Relaxed structures: CsMgCl3

Films of CsMgCl3 with (11-20) faces were cut to different thicknesses. Each has the bulk's composition, and bare surfaces. Indices refer to the conventional cell of the ordered crystal (P63/mmc). The in-plane lattice was held at the bulk's, and all atoms relaxed.

CsMgCl3 (P63/mmc), relaxed in PBE (Quantum ESPRESSO):
{"group": "P6_3/mmc", "cell": {"a": 7.457, "c": 6.273}, "sites": [["Cl", "6h", 0.1529, 0.3059, 0.25], ["Cs", "2d", "1/3", "2/3", 0.75], ["Mg", "2a", 0, 0, 0]]}

The (11-20) surface of CsMgCl3 (P63/mmc), 7.4 Å film, relaxed in PBE (Quantum ESPRESSO):
20
Lattice="6.2735 0 0 0 12.9161 0 0 0 20.1415" pbc="T T F"
Cl 1.568 5.419 6.71
Cl 4.705 7.497 6.71
Cl 4.705 4.454 8.35
Mg 0 6.458 8.275
Mg 3.137 6.458 8.275
Cl 1.568 8.462 8.35
Cs 1.568 2.422 8.396
Cs 4.705 10.494 8.396
Cl 4.705 0.917 10.001
Cl 1.568 11.999 10.001
Cl 1.568 5.541 10.141
Cl 4.705 7.375 10.141
Cs 4.705 4.036 11.746
Cs 1.568 8.881 11.746
Cl 1.568 2.004 11.792
Cl 4.705 10.912 11.792
Mg 0 0 11.866
Mg 3.137 0 11.866
Cl 4.705 1.039 13.431
Cl 1.568 11.877 13.431
